Relaxed structures: Y5IrZn4

Films of Y5IrZn4 with (110) faces were cut to different thicknesses. Each has the bulk's composition, and bare surfaces. The in-plane lattice was held at the bulk's, and all atoms relaxed.

The (110) surface of Y5IrZn4 (P4/mmm), 4.9 Å film, relaxed in r2SCAN:
20
Lattice="17.7 0 0 0 4.993 0 0 0 15.4706" pbc="T T F"
Y 0 2.496 6.275
Y 3.552 2.496 6.456
Y 7.254 2.496 6.474
Y 10.446 2.496 6.474
Y 14.148 2.496 6.456
Zn 1.666 0 6.724
Zn 5.373 0 6.713
Zn 12.327 0 6.713
Zn 16.034 0 6.724
Ir 8.85 0 6.76
Zn 1.666 2.496 8.747
Ir 8.85 2.496 8.711
Zn 16.034 2.496 8.747
Zn 5.373 2.496 8.757
Zn 12.327 2.496 8.757
Y 3.552 0 9.014
Y 7.254 0 8.996
Y 10.446 0 8.996
Y 14.148 0 9.014
Y 0 0 9.196

The (110) surface of Y5IrZn4 (P4/mmm), 4.9 Å film, relaxed in PBEsol:
20
Lattice="17.4715 0 0 0 4.941 0 0 0 15.4706" pbc="T T F"
Y 0 2.47 6.2
Y 3.458 2.47 6.469
Y 7.148 2.47 6.481
Y 10.323 2.47 6.481
Y 14.013 2.47 6.469
Zn 5.269 0 6.747
Zn 12.203 0 6.747
Zn 1.562 0 6.762
Ir 8.736 0 6.777
Zn 15.909 0 6.762
Zn 1.562 2.47 8.709
Zn 5.269 2.47 8.723
Ir 8.736 2.47 8.694
Zn 12.203 2.47 8.723
Zn 15.909 2.47 8.709
Y 3.458 0 9.002
Y 7.148 0 8.989
Y 10.323 0 8.989
Y 14.013 0 9.002
Y 0 0 9.271

The (110) surface of Y5IrZn4 (P4/mmm), 7.4 Å film, relaxed in r2SCAN:
30
Lattice="17.7 0 0 0 4.993 0 0 0 17.9412" pbc="T T F"
Y 0 2.496 6.454
Y 3.584 2.496 6.498
Y 7.237 2.496 6.497
Y 10.463 2.496 6.497
Y 14.117 2.496 6.498
Zn 1.785 0 6.568
Zn 5.358 0 6.578
Zn 12.342 0 6.578
Zn 15.915 0 6.568
Ir 8.85 0 6.722
Y 0 0 8.971
Y 3.605 0 8.971
Y 7.22 0 8.971
Y 10.48 0 8.971
Y 14.095 0 8.971
Zn 1.769 2.496 8.971
Zn 5.381 2.496 8.971
Ir 8.85 2.496 8.971
Zn 12.32 2.496 8.971
Zn 15.931 2.496 8.971
Ir 8.85 0 11.219
Zn 1.785 0 11.373
Zn 5.358 0 11.363
Zn 12.342 0 11.363
Zn 15.915 0 11.373
Y 3.584 2.496 11.443
Y 7.237 2.496 11.444
Y 10.463 2.496 11.444
Y 14.117 2.496 11.443
Y 0 2.496 11.487

The (110) surface of Y5IrZn4 (P4/mmm), 7.4 Å film, relaxed in PBEsol:
30
Lattice="17.4715 0 0 0 4.941 0 0 0 17.9412" pbc="T T F"
Y 0 2.47 6.499
Y 3.537 2.47 6.545
Y 7.144 2.47 6.514
Y 10.327 2.47 6.514
Y 13.934 2.47 6.545
Zn 1.762 0 6.601
Zn 5.295 0 6.605
Zn 12.177 0 6.605
Zn 15.709 0 6.601
Ir 8.736 0 6.738
Y 0 0 8.971
Y 3.562 0 8.971
Y 7.118 0 8.971
Y 10.353 0 8.971
Y 13.909 0 8.971
Zn 1.75 2.47 8.971
Zn 5.325 2.47 8.971
Ir 8.736 2.47 8.971
Zn 12.147 2.47 8.971
Zn 15.722 2.47 8.971
Ir 8.736 0 11.203
Zn 1.762 0 11.34
Zn 5.295 0 11.336
Zn 12.177 0 11.336
Zn 15.709 0 11.34
Y 0 2.47 11.442
Y 3.537 2.47 11.397
Y 7.144 2.47 11.427
Y 10.327 2.47 11.427
Y 13.934 2.47 11.397

The (110) surface of Y5IrZn4 (P4/mmm), 9.9 Å film, relaxed in r2SCAN:
40
Lattice="17.7 0 0 0 4.993 0 0 0 20.4118" pbc="T T F"
Y 0 2.496 6.427
Y 3.614 2.496 6.424
Y 14.086 2.496 6.424
Y 7.262 2.496 6.453
Y 10.438 2.496 6.453
Zn 1.777 0 6.613
Zn 5.374 0 6.628
Zn 12.327 0 6.628
Zn 15.923 0 6.613
Ir 8.85 0 6.763
Zn 1.791 2.496 8.817
Zn 5.339 2.496 8.818
Zn 12.361 2.496 8.818
Zn 15.909 2.496 8.817
Ir 8.85 2.496 8.858
Y 0 0 9.041
Y 3.581 0 9.019
Y 7.214 0 9.007
Y 10.486 0 9.007
Y 14.119 0 9.019
Y 0 2.496 11.371
Y 3.581 2.496 11.393
Y 7.214 2.496 11.404
Y 10.486 2.496 11.404
Y 14.119 2.496 11.393
Zn 1.791 0 11.594
Zn 5.339 0 11.594
Ir 8.85 0 11.553
Zn 12.361 0 11.594
Zn 15.909 0 11.594
Ir 8.85 2.496 13.649
Zn 1.777 2.496 13.799
Zn 5.374 2.496 13.784
Zn 12.327 2.496 13.784
Zn 15.923 2.496 13.799
Y 0 0 13.985
Y 3.614 0 13.988
Y 7.262 0 13.959
Y 10.438 0 13.959
Y 14.086 0 13.988

The (110) surface of Y5IrZn4 (P4/mmm), 9.9 Å film, relaxed in PBEsol:
40
Lattice="17.4715 0 0 0 4.941 0 0 0 20.4118" pbc="T T F"
Y 0 2.47 6.48
Y 3.559 2.47 6.48
Y 7.165 2.47 6.476
Y 10.307 2.47 6.476
Y 13.913 2.47 6.48
Zn 1.753 0 6.658
Zn 5.303 0 6.673
Zn 12.168 0 6.673
Zn 15.718 0 6.658
Ir 8.736 0 6.789
Zn 1.766 2.47 8.845
Zn 5.279 2.47 8.831
Zn 12.192 2.47 8.831
Zn 15.705 2.47 8.845
Ir 8.736 2.47 8.861
Y 3.536 0 9.037
Y 7.118 0 9.02
Y 10.354 0 9.02
Y 13.936 0 9.037
Y 0 0 9.056
Y 0 2.47 11.355
Y 3.536 2.47 11.374
Y 7.118 2.47 11.391
Y 10.354 2.47 11.391
Y 13.936 2.47 11.374
Zn 1.766 0 11.566
Zn 5.279 0 11.581
Ir 8.736 0 11.551
Zn 12.192 0 11.581
Zn 15.705 0 11.566
Ir 8.736 2.47 13.623
Zn 5.303 2.47 13.738
Zn 12.168 2.47 13.738
Zn 1.753 2.47 13.754
Zn 15.718 2.47 13.754
Y 0 0 13.932
Y 3.559 0 13.932
Y 7.165 0 13.935
Y 10.307 0 13.935
Y 13.913 0 13.932
